Relaxed structures: HfWO5

In HfWO5, every Hf atom was replaced by Ti or Nb. Each began in the structure of HfWO5, and the atoms and the lattice relaxed within its symmetry.

TiWO5 (Pmm2), held on the lattice of HfWO5, relaxed in PBEsol (VASP):
{"group": "Pmm2", "cell": {"a": 3.846, "b": 13.197, "c": 3.868}, "sites": [["O", "1a", 0, 0, 0.0176], ["O", "1d", 0.5, 0.5, 0.9956], ["O", "2g", 0, 0.1568, 0.4936], ["O", "2g", 0, 0.3465, 0.9954], ["O", "2h", 0.5, 0.207, 0.002], ["O", "2h", 0.5, 0.3571, 0.4933], ["Ti", "2g", 0, 0.1392, 0.052], ["W", "2h", 0.5, 0.3529, 0.9571]]}
